Relaxed structures: Au2Al

In Au2Al, every Al atom was replaced by In or Sn. Each began in the structure of Au2Al, and the atoms and the lattice relaxed within its symmetry.

Au2Al (I4/mmm), relaxed in mBEEF (VASP):
{"group": "I4/mmm", "cell": {"a": 3.317, "c": 8.654}, "sites": [["Al", "2a", 0, 0, 0], ["Au", "4e", 0, 0, 0.343]]}

Au2In (I4/mmm), relaxed in LDA (ABINIT):
{"group": "I4/mmm", "cell": {"a": 3.602, "c": 8.392}, "sites": [["Au", "4e", 0, 0, 0.3323], ["In", "2a", 0, 0, 0]]}

Au2In (I4/mmm), relaxed in mBEEF (VASP):
{"group": "I4/mmm", "cell": {"a": 3.682, "c": 8.343}, "sites": [["Au", "4e", 0, 0, 0.3331], ["In", "2a", 0, 0, 0]]}

Au2Sn (I4/mmm), relaxed in PBEsol (VASP):
{"group": "I4/mmm", "cell": {"a": 3.7, "c": 8.49}, "sites": [["Au", "4e", 0, 0, 0.3319], ["Sn", "2a", 0, 0, 0]]}

Au2Sn (I4/mmm), relaxed in LDA (ABINIT):
{"group": "I4/mmm", "cell": {"a": 3.673, "c": 8.387}, "sites": [["Au", "4e", 0, 0, 0.3316], ["Sn", "2a", 0, 0, 0]]}

Au2Sn (I4/mmm), relaxed in mBEEF (VASP):
{"group": "I4/mmm", "cell": {"a": 3.77, "c": 8.203}, "sites": [["Au", "4e", 0, 0, 0.3325], ["Sn", "2a", 0, 0, 0]]}

Au2In (I4/mmm), held on the lattice of Au2Al, relaxed in PBEsol (VASP):
{"group": "I4/mmm", "cell": {"a": 3.323, "c": 8.757}, "sites": [["Au", "4e", 0, 0, 0.3348], ["In", "2a", 0, 0, 0]]}

Au2In (I4/mmm), held on the lattice of Au2Al, relaxed in LDA (ABINIT):
{"group": "I4/mmm", "cell": {"a": 3.298, "c": 8.668}, "sites": [["Au", "4e", 0, 0, 0.335], ["In", "2a", 0, 0, 0]]}

Au2In (I4/mmm), held on the lattice of Au2Al, relaxed in mBEEF (VASP):
{"group": "I4/mmm", "cell": {"a": 3.317, "c": 8.654}, "sites": [["Au", "4e", 0, 0, 0.3348], ["In", "2a", 0, 0, 0]]}
